Computed properties of HfRhSi2 (Pmn21)

This crystal was derived from HfNiSi2 (Pmn21; itself made from NiSi by substitution) by replacing Ni by Rh.

We optimised the atoms and lattice with plane-wave r2SCAN in our DFT code, keeping the symmetry. For comparison we relaxed it with the hybrid HSE06 (our DFT code).

Computing times, on virtual CPUs of a shared AMD EPYC server
Method | k-points | One run
r2SCAN (our DFT code) | 9×6×7 | 2 min on 1 CPU
TM (VASP) | 9×6×7 | not given
r2SCAN+rVV10 (our DFT code) | 9×6×7 | 52 s on 1 CPU
HSE12s (our DFT code) | 7×5×6 | 94 s on 4 CPUs
HSE06 (our DFT code) | 7×5×6 | 1.8 min on 4 CPUs
One run is the wall time to compute the 8-atom cell from scratch, at fixed geometry with those k-points, plus any analysis of its bands, orbitals and charges, which differs between methods.

The resistivity is only the part that phonons cause in a perfect, ordered crystal, by the Boltzmann equation with harmonic phonons and no thermal expansion. In tests, half of 74 compounds measured 1.1 to 2 times r2SCAN's value, or 1.2 to 2.1 times PBEsol's, in part from their defects. A quarter measured more, carbides often several times as much, and a few about a third less than was computed. Spin-orbit coupling is left out, and can matter with Hf: in tests with Ta, W, Re, Ir and Pt, leaving it out put the resistivity 4 to 36% low. With a mean free path under about 3 nm a real metal's resistivity begins to saturate. That is left out, and may be why PBEsol puts titanium's and vanadium's about 25% high. Vanadium's is 60% high in r2SCAN, which makes its coupling too strong. The mean over directions is the inverse of the mean conductivity, and is near a polycrystal's value. HSE06 tends to make a metal's bands too wide and its moments too large, so a GGA is often nearer to measurement.

data_HfRhSi2
_symmetry_space_group_name_H-M 'Pmn21'
_symmetry_Int_Tables_number 31
_cell_length_a 3.915
_cell_length_b 5.916
_cell_length_c 5.158
_cell_angle_alpha 90
_cell_angle_beta 90
_cell_angle_gamma 90
loop_
_atom_site_label
_atom_site_fract_x
_atom_site_fract_y
_atom_site_fract_z
Si1 0 0.8445 0.3573
Si2 0 0.2577 0.1429
Rh1 0 0.9052 0.8617
Hf1 0 0.4207 0.6381

Formation energy (eV/atom): r2SCAN gives −0.748, HSE06 gives −0.850
Volume per atom (Å³): r2SCAN gives 14.93, HSE06 gives 14.90
Resistivity from phonons at 300 K (mean over directions), in μΩ cm: r2SCAN gives 67.0

It has no band gap in r2SCAN, and the states at the Fermi level are mainly Hf d and Rh d. It has none in HSE12s or HSE06 either.

At 0 K, r2SCAN finds no imaginary vibration in a supercell of 128 atoms.